Crystal record: ScSn3C3N (Pm)

This crystal was derived from GaSi3C3N (Pm) by replacing Si by Sn, then replacing Ga by Sc.

The geometry is from HSE06 (our DFT code, 420 eV cutoff) under symmetry constraints. Single-point runs followed with LAK (VASP). Values from r2SCAN (our DFT code) and the machine-learned potential SevenNet-0 follow a separate relaxation.

Computing times, on virtual CPUs of a shared AMD EPYC server
Method | k-points | One run
HSE06 (our DFT code) | 5×7×4 | 85 s on 2 CPUs
r2SCAN (our DFT code) | 5×7×4 | 57 s on 1 CPU
LAK (VASP) | 5×7×4 | not given
TASK (VASP) | 5×7×4 | not given
B1WC (VASP) | 3×4×3 | not given
SevenNet-0 | n/a | under 1 s on 1 CPU
One run is the wall time to compute the 8-atom cell from scratch, at fixed geometry with those k-points, plus any analysis of its bands, orbitals and charges, which differs between methods.

The formation energy's elemental references include diamond-cubic C.

The crystal is monoclinic, Pm (No. 6), with a = 5.698 Å, b = 3.563 Å, c = 6.153 Å, β = 90.3°. Its sites are C 1a (0.624, 0, 0.996), 1a (0.126, 0, 0.336), 1b (0.626, 1/2, 0.500); N 1b (0.126, 1/2, 0.828); Sn 1a (0.506, 0, 0.331), 1b (0.507, 1/2, 0.832), 1b (0.007, 1/2, 0.495); Sc 1a (0.019, 0, 0.988). Sc has 2 C at 2.23 to 2.25 and 2 N at 2.13 Å.

Band gap (eV): HSE06 gives 2.35, r2SCAN gives 1.72, LAK gives 2.14
Formation energy (eV/atom): HSE06 gives 0.254, r2SCAN gives 0.170, SevenNet-0 gives 0.258
Volume per atom (Å³): HSE06 gives 15.61, r2SCAN gives 15.76, SevenNet-0 gives 15.87
Bulk modulus (GPa): SevenNet-0 gives 141
Harmonic-mean electron mass (m_e): r2SCAN gives 0.203, LAK gives 0.236
Harmonic-mean hole mass (m_e): r2SCAN gives 0.33, LAK gives 0.37
Shear modulus (GPa): SevenNet-0 gives 58

In HSE06 the gap is direct. Local-orbital LDA in the program CP2K disagrees on the harmonic-mean electron mass, giving 0.553 m_e.

At 0 K, HSE06 finds no imaginary vibration at the zone centre. In HSE06 it is unstable against its elements.